Relaxed structures: Fe5Si3

The amount of Rh in Fe5Si3 was varied, by putting it in place of one Si atom in cells of 32 and 16 atoms. In each cell the atoms and the lattice relaxed.

Fe5Si3 (P63/mcm), spin-polarized, relaxed in HISS:
{"group": "P6_3/mcm", "cell": {"a": 6.771, "c": 4.711}, "sites": [["Fe", "4d", "1/3", "2/3", 0], ["Fe", "6g", 0, 0.2353, 0.25], ["Si", "6g", 0, 0.3991, 0.75]]}

Rh substituting for Si in Fe5Si3 (P63/mcm), 8.33% Rh, spin-polarized, relaxed in r2SCAN:
{"group": "Amm2", "cell": {"a": 9.323, "b": 11.896, "c": 6.713}, "sites": [["Fe", "2a", 0, 0, 0.1914], ["Fe", "2b", 0.5, 0, 0.2013], ["Fe", "4c", 0.241, 0, 0.7776], ["Fe", "4d", 0, 0.121, 0.8801], ["Fe", "4e", 0.5, 0.1192, 0.8932], ["Fe", "8f", 0.1247, 0.1636, 0.4948], ["Fe", "8f", 0.253, 0.1212, 0.1244], ["Fe", "8f", 0.3721, 0.1744, 0.5016], ["Rh", "2b", 0.5, 0, 0.5963], ["Si", "2a", 0, 0, 0.5974], ["Si", "4c", 0.2617, 0, 0.4039], ["Si", "4d", 0, 0.2036, 0.1953], ["Si", "4e", 0.5, 0.203, 0.2083], ["Si", "8f", 0.2448, 0.1971, 0.8034]]}

Rh substituting for Si in Fe5Si3 (P63/mcm), 8.33% Rh, spin-polarized, relaxed in PBEsol:
{"group": "Amm2", "cell": {"a": 9.238, "b": 11.632, "c": 6.654}, "sites": [["Fe", "2a", 0, 0, 0.2378], ["Fe", "2b", 0.5, 0, 0.2007], ["Fe", "4c", 0.247, 0, 0.771], ["Fe", "4d", 0, 0.12, 0.8781], ["Fe", "4e", 0.5, 0.1194, 0.8826], ["Fe", "8f", 0.125, 0.165, 0.5], ["Fe", "8f", 0.247, 0.1194, 0.1232], ["Fe", "8f", 0.3727, 0.1771, 0.5012], ["Rh", "2b", 0.5, 0, 0.582], ["Si", "2a", 0, 0, 0.6037], ["Si", "4c", 0.2594, 0, 0.4011], ["Si", "4d", 0, 0.1973, 0.1966], ["Si", "4e", 0.5, 0.198, 0.2028], ["Si", "8f", 0.2442, 0.1966, 0.8035]]}

Rh substituting for Si in Fe5Si3 (P63/mcm), 16.7% Rh, spin-polarized, relaxed in r2SCAN:
16
Lattice="0 0 4.65 6.772 0 0 -3.386 6.0593 0" pbc="T T T"
Fe 1.29 0 1.162
Rh 3.986 0 1.162
Fe -0.784 1.464 1.162
Si 1.349 2.444 1.162
Si 4.735 3.615 1.162
Fe 2.602 4.595 1.162
Fe 3.341 2.111 2.338
Fe -0.045 3.948 2.338
Si 2.87 0 3.487
Fe 5.401 0 3.487
Fe 0.878 1.435 3.487
Si 5.418 2.366 3.487
Si 2.032 3.694 3.487
Fe -2.508 4.625 3.487
Fe 3.341 2.111 4.637
Fe -0.045 3.948 4.637

Rh substituting for Si in Fe5Si3 (P63/mcm), 16.7% Rh, spin-polarized, relaxed in PBEsol:
16
Lattice="0 0 4.6062 6.6993 0 0 -3.3497 5.9099 0" pbc="T T T"
Fe 1.349 0 1.152
Rh 3.907 0 1.152
Fe -0.789 1.421 1.152
Si 1.349 2.343 1.152
Si -2 3.567 1.152
Fe 2.56 4.489 1.152
Fe 3.351 2.077 2.317
Fe 0.002 3.833 2.317
Si 2.73 0 3.455
Fe 5.209 0 3.455
Fe 0.85 1.418 3.455
Si 5.388 2.305 3.455
Si 2.038 3.605 3.455
Fe -2.5 4.492 3.455
Fe 3.351 2.077 4.592
Fe 0.002 3.833 4.592

Rh substituting for Si in Fe5Si3 (P63/mcm), 16.7% Rh, spin-polarized, relaxed in HSE06:
16
Lattice="0 0 4.6877 6.8891 0 0 -3.4445 6.2687 0" pbc="T T T"
Fe 1.33 0 1.172
Rh 3.99 0 1.172
Fe 5.982 1.531 1.172
Si 1.319 2.473 1.172
Si 4.763 3.796 1.172
Fe 2.537 4.737 1.172
Fe 3.365 2.187 2.352
Fe -0.08 4.081 2.352
Si 3.081 0 3.516
Fe 5.636 0 3.516
Fe 0.996 1.495 3.516
Si 5.512 2.421 3.516
Si 2.067 3.848 3.516
Fe -2.448 4.774 3.516
Fe 3.365 2.187 4.68
Fe -0.08 4.081 4.68

Rh substituting for Si in Fe5Si3 (P63/mcm), 16.7% Rh, spin-polarized, relaxed in HISS:
16
Lattice="0 0 4.7499 6.9072 0 0 -3.4536 6.2068 0" pbc="T T T"
Fe 1.43 0 1.187
Rh 4.105 0 1.187
Fe -0.741 1.475 1.187
Si 1.381 2.54 1.187
Si 4.835 3.666 1.187
Fe 2.713 4.732 1.187
Fe 3.409 2.117 2.381
Fe -0.044 4.09 2.381
Si 2.843 0 3.562
Fe 5.284 0 3.562
Fe 0.894 1.48 3.562
Si 5.538 2.437 3.562
Si 2.084 3.77 3.562
Fe -2.56 4.727 3.562
Fe 3.409 2.117 4.744
Fe -0.044 4.09 4.744
